Relaxed structures: Pb4SSe2Te

Films of Pb4SSe2Te with (001) faces were cut to different thicknesses. Each has the bulk's composition, and bare surfaces. Indices refer to the conventional cell of the ordered crystal (P-1). On the hexagonal axes of the simpler crystal in which S and Te aren't told apart, (001) is of the type {0001}. The in-plane lattice was held at the bulk's, and all atoms relaxed.

Pb4SSe2Te (C2/m), relaxed in r2SCAN (VASP):
{"group": "C2/m", "cell": {"a": 14.596, "b": 4.395, "c": 7.595, "beta": 99.85}, "sites": [["Pb", "4i", 0.1217, 0, 0.8907], ["Pb", "4i", 0.1316, 0.5, 0.3609], ["S", "2b", 0, 0.5, 0], ["Se", "4i", 0.2409, 0.5, 0.7484], ["Te", "2c", 0, 0, 0.5]]}

The (001) surface of Pb4SSe2Te (C2/m), 7.1 Å film, relaxed in r2SCAN (VASP) (doubtful: the cell's symmetry or starting geometry may have kept it from a lower structure):
8
Lattice="4.3935 -0.0016 0 -0.0028 7.5973 0 0 0 19.7975" pbc="T T F"
Se 4.391 6.479 6.566
Pb 4.391 4.143 7.789
Pb 2.198 0.142 8.212
S 0 1.248 9.899
Te 2.195 5.046 9.899
Pb 2.195 2.353 11.586
Pb -0.001 5.949 12.008
Se -0.001 3.613 13.232

The (001) surface of Pb4SSe2Te (C2/m), 7.1 Å film, relaxed in PBEsol (VASP) (doubtful: the cell's symmetry or starting geometry may have kept it from a lower structure):
8
Lattice="4.3404 -0.0003 0 -0.0006 7.4921 0 0 0 19.7975" pbc="T T F"
Se -0.001 6.326 6.619
Pb 0 3.974 7.877
Pb 2.17 0.109 8.187
S 0 1.231 9.899
Te 2.17 4.977 9.899
Pb 2.17 2.353 11.61
Pb 0 5.98 11.921
Se 0 3.628 13.179

The (001) surface of Pb4SSe2Te (C2/m), 14.2 Å film, relaxed in r2SCAN (VASP):
16
Lattice="4.3935 -0.0016 0 -0.0028 7.5973 0 0 0 26.8885" pbc="T T F"
Se 4.39 6.682 6.295
Pb 4.389 4.263 7.57
Pb 2.197 0.129 7.888
Te 2.193 5.069 9.538
S -0.001 1.21 10.059
Pb 2.197 2.305 11.519
Pb 4.39 6.585 11.73
Se 2.193 7.591 13.411
Se -0.001 3.75 13.478
Pb 2.196 4.755 15.158
Pb 4.392 1.437 15.37
S 2.196 2.534 16.829
Te 0 6.272 17.351
Pb 4.392 3.613 19.001
Pb 2.197 7.077 19.318
Se 2.196 4.658 20.594

The (001) surface of Pb4SSe2Te (C2/m), 14.2 Å film, relaxed in PBEsol (VASP):
16
Lattice="4.3404 -0.0003 0 -0.0006 7.4921 0 0 0 26.8885" pbc="T T F"
Se 4.339 6.398 6.461
Pb 4.339 4.049 7.868
Pb 2.17 0.044 7.985
Te 2.169 4.995 9.778
S 0 1.179 10.04
Pb 2.17 2.242 11.538
Pb -0.001 6.495 11.81
Se 0 3.704 13.36
Se 2.169 7.481 13.528
Pb 2.17 4.69 15.078
Pb 0 1.451 15.351
S 2.17 2.513 16.848
Te 0 6.19 17.111
Pb 0 3.649 18.903
Pb 2.171 7.135 19.021
Se 2.17 4.786 20.428

The (001) surface of Pb4SSe2Te (C2/m), 21.3 Å film, relaxed in r2SCAN (VASP):
24
Lattice="4.3935 -0.0016 0 -0.0028 7.5973 0 0 0 33.9795" pbc="T T F"
Se 4.39 6.711 6.318
Pb 4.389 4.298 7.551
Pb 2.198 0.173 7.936
Te 2.192 5.079 9.548
S 4.392 1.176 10.039
Pb 2.196 2.378 11.524
Pb 4.389 6.578 11.682
Se 4.391 3.725 13.339
Se 2.193 7.593 13.45
Pb 2.195 4.901 15.088
Pb 4.392 1.4 15.25
S 2.196 2.496 16.99
Te -0.002 6.295 16.99
Pb 0 3.591 18.73
Pb 2.197 0.09 18.892
Se 2.196 4.995 20.53
Se 0 1.267 20.64
Pb 0 6.01 22.298
Pb 2.195 2.613 22.456
S 0 3.816 23.941
Te 2.197 7.51 24.432
Pb 2.194 4.819 26.044
Pb 0.003 0.693 26.428
Se -0.001 5.877 27.661

The (001) surface of Pb4SSe2Te (C2/m), 21.3 Å film, relaxed in PBEsol (VASP):
24
Lattice="4.3404 -0.0003 0 -0.0006 7.4921 0 0 0 33.9795" pbc="T T F"
Se 0 6.572 6.485
Pb 0 4.195 7.775
Pb 2.171 0.182 8.076
Te 2.17 5.038 9.747
S 0 1.184 10.088
Pb 2.171 2.352 11.59
Pb 0 6.496 11.774
Se 0 3.702 13.347
Se 2.17 0.005 13.549
Pb 2.17 4.83 15.113
Pb 0 1.391 15.274
S 2.17 2.462 16.99
Te 0 6.208 16.99
Pb 0 3.533 18.705
Pb 2.17 0.093 18.867
Se 2.17 4.918 20.43
Se 0 1.222 20.632
Pb -0.001 5.92 22.206
Pb 2.169 2.572 22.39
S -0.001 3.74 23.891
Te 2.17 7.378 24.233
Pb 2.169 4.741 25.903
Pb 0 0.729 26.205
Se 4.339 5.843 27.495
